Crystal record: Mn5Pt2Pd3 (P2/m)

The starting structure is that of MnPd (P4/mmm), with 2/5 of the Pd replaced by Pt in one ordered arrangement.

The geometry is from PBE (VASP, 500 eV cutoff) under symmetry constraints. Single-point runs followed with r2SCAN (VASP). Values from the machine-learned potential SevenNet-0 follow a separate relaxation.

Computing times, on virtual CPUs of a shared server
Method | k-points | One run
PBE (VASP) | 5×11×5 | 2.6 min on 12 CPUs
r2SCAN (VASP) | 5×11×5 | 5.9 min on 16 CPUs
SevenNet-0 | n/a | under 1 s on 1 CPU
One run is the wall time to compute the 10-atom cell from scratch, at fixed geometry with those k-points, plus any analysis of its bands, orbitals and charges, which differs between methods.

The density of states is a broadened average over interpolated bands, and can be 20% or more from the value at the Fermi level itself. The formation energy's elemental references include antiferromagnetic fcc Mn. The spins were started parallel, and another order may lie lower.

The crystal is monoclinic (P2/m). Its primitive cell in extended XYZ format, in Å:
10
Lattice="-0.7491 6.8317 0 0 0 2.976 7.455 -0.0001 0" pbc="T T T"
Mn 5.515 4.107 0
Mn 0 0 0
Mn 1.191 2.724 0
Mn 2.391 5.476 0
Mn 4.315 1.356 0
Pd 0.237 4.769 1.488
Pd 3.353 3.416 1.488
Pd 6.469 2.063 1.488
Pt 2.146 0.685 1.488
Pt 4.56 6.147 1.488

At 0 K, SevenNet-0 finds no imaginary vibration in a supercell of 80 atoms.

Formation energy (eV/atom): PBE gives −0.263, SevenNet-0 gives −0.257
Spin moment per atom (μB): PBE gives 2.22, r2SCAN gives 2.29
Volume per atom (Å³): PBE gives 15.16, SevenNet-0 gives 15.23
Bulk modulus (GPa): SevenNet-0 gives 156
Density of states at E_F (states/eV per atom): PBE gives 0.41, r2SCAN gives 0.24

It has no band gap in PBE. Local-orbital PBE in the program CP2K disagrees on the formation energy, giving −0.394 eV/atom.